Relaxed structures: Ta2Co3Ru

Superlattices of Ta2Co3Ru and Nb2Co3Ru were built with (11-20) interfaces. Each has n planes of Ta and then n of Nb, and n was varied. Indices refer to the conventional cell of the ordered crystal (R-3m). On the cubic axes of the simpler crystal in which Ru and Co aren't told apart, (11-20) is of the type {110}. Each stands free: its atoms and lattice relaxed, so the two kinds of layer share one in-plane lattice. The two pure crystals are given unstrained, in the same structure.

TaNbCo3Ru (P2/m), 1 + 1 superlattice, spin-polarized, unstable to distortion according to a learned potential, relaxed in PBEsol (VASP):
{"group": "P2/m", "cell": {"a": 4.838, "b": 4.741, "c": 6.772, "beta": 91.7}, "sites": [["Co", "1b", 0, 0.5, 0], ["Co", "1g", 0.5, 0, 0.5], ["Co", "4o", 0.25, 0.2514, 0.2512], ["Nb", "2m", 0.2437, 0, 0.8794], ["Ru", "1c", 0, 0, 0.5], ["Ru", "1e", 0.5, 0.5, 0], ["Ta", "2n", 0.2567, 0.5, 0.6225]]}

TaNbCo3Ru (P2/c), 2 + 2 superlattice, spin-polarized, unstable to distortion according to a learned potential, relaxed in PBEsol (VASP):
{"group": "P2/c", "cell": {"a": 4.839, "b": 9.483, "c": 8.206, "beta": 124.41}, "sites": [["Co", "2b", 0.5, 0.5, 0], ["Co", "2d", 0.5, 0, 0], ["Co", "2f", 0.5, 0.1233, 0.75], ["Co", "2f", 0.5, 0.3732, 0.25], ["Co", "4g", 0.4963, 0.2492, 0.4981], ["Nb", "4g", 0.1363, 0.3753, 0.6299], ["Ru", "2e", 0, 0.1253, 0.75], ["Ru", "2e", 0, 0.3753, 0.25], ["Ta", "4g", 0.1336, 0.1254, 0.1271]]}
